Relaxed structures: TiSnPt2S8

In TiSnPt2S8, every Ti atom was replaced by Nb or Hf. Each began in the structure of TiSnPt2S8, and the atoms and the lattice relaxed within its symmetry.

TiSnPt2S8 (P2/m), relaxed in rVV10 (our DFT code):
{"group": "P2/m", "cell": {"a": 6.331, "b": 3.608, "c": 10.7, "beta": 90.13}, "sites": [["Pt", "1a", 0, 0, 0], ["Pt", "1e", 0.5, 0.5, 0], ["S", "2m", 0.3317, 0, 0.8846], ["S", "2m", 0.3498, 0, 0.3677], ["S", "2n", 0.1686, 0.5, 0.1159], ["S", "2n", 0.1841, 0.5, 0.6361], ["Sn", "1c", 0, 0, 0.5], ["Ti", "1h", 0.5, 0.5, 0.5]]}

TiSnPt2S8 (P2/m), relaxed in vdW-DF3-opt1 (Quantum ESPRESSO):
{"group": "P2/m", "cell": {"a": 6.241, "b": 3.552, "c": 10.434, "beta": 90.03}, "sites": [["Pt", "1a", 0, 0, 0], ["Pt", "1e", 0.5, 0.5, 0], ["S", "2m", 0.3319, 0, 0.8837], ["S", "2m", 0.3494, 0, 0.3653], ["S", "2n", 0.1685, 0.5, 0.1167], ["S", "2n", 0.1843, 0.5, 0.6382], ["Sn", "1c", 0, 0, 0.5], ["Ti", "1h", 0.5, 0.5, 0.5]]}

TiSnPt2S8 (P2/m), relaxed in LDA (GPAW) (doubtful: it relaxed to a cell whose proportions differ from the given one's by over 8%):
{"group": "P2/m", "cell": {"a": 6.189, "b": 3.517, "c": 10.014, "beta": 90.07}, "sites": [["Pt", "1a", 0, 0, 0], ["Pt", "1e", 0.5, 0.5, 0], ["S", "2m", 0.3315, 0, 0.8812], ["S", "2m", 0.3494, 0, 0.3609], ["S", "2n", 0.1689, 0.5, 0.1191], ["S", "2n", 0.1859, 0.5, 0.6424], ["Sn", "1c", 0, 0, 0.5], ["Ti", "1h", 0.5, 0.5, 0.5]]}

NbSnPt2S8 (P2/m), relaxed in rVV10 (our DFT code):
{"group": "P2/m", "cell": {"a": 6.414, "b": 3.612, "c": 10.776, "beta": 90.32}, "sites": [["Nb", "1h", 0.5, 0.5, 0.5], ["Pt", "1a", 0, 0, 0], ["Pt", "1e", 0.5, 0.5, 0], ["S", "2m", 0.3321, 0, 0.1135], ["S", "2m", 0.3465, 0, 0.6351], ["S", "2n", 0.1679, 0.5, 0.8862], ["S", "2n", 0.1893, 0.5, 0.3631], ["Sn", "1c", 0, 0, 0.5]]}

NbSnPt2S8 (P2/m), relaxed in LDA (SIESTA) (doubtful: it relaxed to a cell whose proportions differ from the given one's by over 8%):
{"group": "P2/m", "cell": {"a": 6.287, "b": 3.514, "c": 10.038, "beta": 90.56}, "sites": [["Nb", "1h", 0.5, 0.5, 0.5], ["Pt", "1a", 0, 0, 0], ["Pt", "1e", 0.5, 0.5, 0], ["S", "2m", 0.3317, 0, 0.1189], ["S", "2m", 0.3479, 0, 0.6439], ["S", "2n", 0.1685, 0.5, 0.8813], ["S", "2n", 0.1903, 0.5, 0.3537], ["Sn", "1c", 0, 0, 0.5]]}

HfSnPt2S8 (P2/m), relaxed in r2SCAN+rVV10 (our DFT code):
{"group": "P2/m", "cell": {"a": 6.237, "b": 3.588, "c": 11.21, "beta": 90.62}, "sites": [["Hf", "1h", 0.5, 0.5, 0.5], ["Pt", "1a", 0, 0, 0], ["Pt", "1e", 0.5, 0.5, 0], ["S", "2m", 0.3309, 0, 0.8924], ["S", "2m", 0.3381, 0, 0.3677], ["S", "2n", 0.1662, 0.5, 0.6321], ["S", "2n", 0.1691, 0.5, 0.1074], ["Sn", "1c", 0, 0, 0.5]]}

HfSnPt2S8 (P2/m), relaxed in rVV10 (our DFT code):
{"group": "P2/m", "cell": {"a": 6.39, "b": 3.652, "c": 10.881, "beta": 90.36}, "sites": [["Hf", "1h", 0.5, 0.5, 0.5], ["Pt", "1a", 0, 0, 0], ["Pt", "1e", 0.5, 0.5, 0], ["S", "2m", 0.3312, 0, 0.8881], ["S", "2m", 0.3411, 0, 0.3629], ["S", "2n", 0.1688, 0.5, 0.1118], ["S", "2n", 0.1717, 0.5, 0.6378], ["Sn", "1c", 0, 0, 0.5]]}

HfSnPt2S8 (P2/m), relaxed in vdW-DF3-opt1 (Quantum ESPRESSO):
{"group": "P2/m", "cell": {"a": 6.291, "b": 3.594, "c": 10.694, "beta": 90.35}, "sites": [["Hf", "1h", 0.5, 0.5, 0.5], ["Pt", "1a", 0, 0, 0], ["Pt", "1e", 0.5, 0.5, 0], ["S", "2m", 0.3312, 0, 0.8881], ["S", "2m", 0.3404, 0, 0.3612], ["S", "2n", 0.1689, 0.5, 0.1118], ["S", "2n", 0.1712, 0.5, 0.6391], ["Sn", "1c", 0, 0, 0.5]]}

HfSnPt2S8 (P2/m), relaxed in LDA (GPAW) (doubtful: it relaxed to a cell whose proportions differ from the given one's by over 8%):
{"group": "P2/m", "cell": {"a": 6.236, "b": 3.556, "c": 10.334, "beta": 90.33}, "sites": [["Hf", "1h", 0.5, 0.5, 0.5], ["Pt", "1a", 0, 0, 0], ["Pt", "1e", 0.5, 0.5, 0], ["S", "2m", 0.331, 0, 0.8865], ["S", "2m", 0.3406, 0, 0.3575], ["S", "2n", 0.169, 0.5, 0.1133], ["S", "2n", 0.1719, 0.5, 0.6424], ["Sn", "1c", 0, 0, 0.5]]}

HfSnPt2S8 (P2/m), held on the lattice of TiSnPt2S8, relaxed in r2SCAN+rVV10 (our DFT code):
{"group": "P2/m", "cell": {"a": 6.193, "b": 3.542, "c": 10.972, "beta": 90.22}, "sites": [["Hf", "1h", 0.5, 0.5, 0.5], ["Pt", "1a", 0, 0, 0], ["Pt", "1e", 0.5, 0.5, 0], ["S", "2m", 0.3315, 0, 0.8889], ["S", "2m", 0.3393, 0, 0.3638], ["S", "2n", 0.1652, 0.5, 0.6357], ["S", "2n", 0.1684, 0.5, 0.1109], ["Sn", "1c", 0, 0, 0.5]]}

HfSnPt2S8 (P2/m), held on the lattice of TiSnPt2S8, relaxed in rVV10 (our DFT code):
{"group": "P2/m", "cell": {"a": 6.32, "b": 3.608, "c": 10.755, "beta": 90.23}, "sites": [["Hf", "1h", 0.5, 0.5, 0.5], ["Pt", "1a", 0, 0, 0], ["Pt", "1e", 0.5, 0.5, 0], ["S", "2m", 0.3314, 0, 0.8853], ["S", "2m", 0.3414, 0, 0.3602], ["S", "2n", 0.1685, 0.5, 0.1146], ["S", "2n", 0.1712, 0.5, 0.6403], ["Sn", "1c", 0, 0, 0.5]]}

HfSnPt2S8 (P2/m), held on the lattice of TiSnPt2S8, relaxed in LDA (SIESTA) (doubtful: it relaxed to a cell whose proportions differ from the given one's by over 8%):
{"group": "P2/m", "cell": {"a": 6.189, "b": 3.527, "c": 9.996, "beta": 90.24}, "sites": [["Hf", "1h", 0.5, 0.5, 0.5], ["Pt", "1a", 0, 0, 0], ["Pt", "1e", 0.5, 0.5, 0], ["S", "2m", 0.3309, 0, 0.8803], ["S", "2m", 0.3437, 0, 0.3514], ["S", "2n", 0.1689, 0.5, 0.1195], ["S", "2n", 0.1752, 0.5, 0.6495], ["Sn", "1c", 0, 0, 0.5]]}
